Na6SO5 (P3)

This crystal was built from NaO (P-62m) by replacing 16.7% of the O by S in an ordered pattern.

How was it computed?
VASP relaxed the cell in PBEsol, with PBE PAW potentials (O, Na_pv, S), a 520 eV cutoff, Gaussian smearing of 0.02 eV. That geometry also served for the hybrid PBEsol0 (our DFT code). A copy was also relaxed with r2SCAN (our DFT code).

Computing times, on virtual CPUs of a shared Intel Xeon (Granite Rapids) server
Method | k-points | One run
PBEsol (VASP) | 5×5×6 | not given
r2SCAN (our DFT code) | 5×5×6 | 82 s on 2 CPUs
PBEsol0 (our DFT code) | 3×3×4 | 3.9 min on 1 CPU
One run is the wall time to compute the 12-atom cell from scratch, at fixed geometry with those k-points, plus any analysis of its bands, orbitals and charges, which differs between methods.

The formation energy's elemental references include the S8 molecule.

Where are the atoms?
data_Na6SO5
_symmetry_space_group_name_H-M 'P3'
_symmetry_Int_Tables_number 143
_cell_length_a 6.497
_cell_length_b 6.497
_cell_length_c 4.573
_cell_angle_alpha 90
_cell_angle_beta 90
_cell_angle_gamma 120
loop_
_atom_site_label
_atom_site_fract_x
_atom_site_fract_y
_atom_site_fract_z
S1 0.6667 0.3333 0.3946
O1 0.6667 0.3333 0.7674
O2 0.3333 0.6667 0.6532
O3 0.3333 0.6667 0.3159
O4 0 0 0.8135
O5 0 0 0.145
Na1 0.2519 0.3011 0.4862
Na2 0.0066 0.3645 0.984

What is known of its stability?
At 0 K, PBEsol finds no imaginary vibration at the zone centre. Its PBEsol energy of mixing from NaO and NaS in the P-62m structure is +3 meV/atom.

What does the calculation predict?
Property | PBEsol | PBEsol0 | r2SCAN
Band gap (eV) | 1.36 | 3.65 | 1.88
Formation energy (eV/atom) | −1.069 | n/a | −1.157
Volume per atom (Å³) | 13.93 | n/a | 13.80
Mean static permittivity | 7.0 | n/a | n/a
Bulk modulus (GPa) | 44 | n/a | n/a
Harmonic-mean electron mass (m_e) | 0.597 | n/a | 0.602

In PBEsol the gap is indirect; the valence edge is mainly O p and S p.